Computed properties of Hf2Co3Pt3B2 (P4mm)

This crystal was derived from Hf2Rh3Pt3B2 (P4mm; itself made from ScRh3B by substitution) by replacing Rh by Co.

We optimised the atoms and lattice with plane-wave PBE, keeping the symmetry. For comparison we relaxed it with the machine-learned potential MACE-MPA-0.

Computing times, on virtual CPUs of a shared Intel Xeon (Granite Rapids) server
Method | k-points | One run
PBE | 8×8×4 | 2.7 min on 4 CPUs
MACE-MPA-0 | n/a | under 1 s on 1 CPU
One run is the wall time to compute the 10-atom cell from scratch, at fixed geometry with those k-points, plus any analysis of its bands, orbitals and charges, which differs between methods.

A machine-learned potential finds that this structure, once disturbed, distorts and gains at least 33 meV per atom. The density of states is a broadened average over interpolated bands, and can be 20% or more from the value at the Fermi level itself. The spins were started parallel, and another order may lie lower.

data_Hf2Co3Pt3B2
_symmetry_space_group_name_H-M 'P4mm'
_symmetry_Int_Tables_number 99
_cell_length_a 3.823
_cell_length_b 3.823
_cell_length_c 9.206
_cell_angle_alpha 90
_cell_angle_beta 90
_cell_angle_gamma 90
loop_
_atom_site_label
_atom_site_fract_x
_atom_site_fract_y
_atom_site_fract_z
B1 0.5 0.5 0.1753
B2 0.5 0.5 0.7105
Co1 0.5 0.5 0.5096
Co2 0 0.5 0.7446
Hf1 0 0 0.0348
Hf2 0 0 0.5362
Pt1 0.5 0.5 0.946
Pt2 0 0.5 0.2992

Property | PBE | MACE-MPA-0
Formation energy (eV/atom) | −0.528 | −0.534
Spin moment per atom (μB) | 0.06 | n/a
Volume per atom (Å³) | 13.46 | 13.40
Density of states at E_F (states/eV per atom) | 0.57 | n/a

It has no band gap in PBE, and the states at the Fermi level are mainly Co d. r2SCAN in a DFT program has no result, as it didn't converge within the allowed steps.

At 0 K, MACE-MPA-0 finds it unstable, with imaginary vibration at the zone centre (down to 27i cm⁻¹).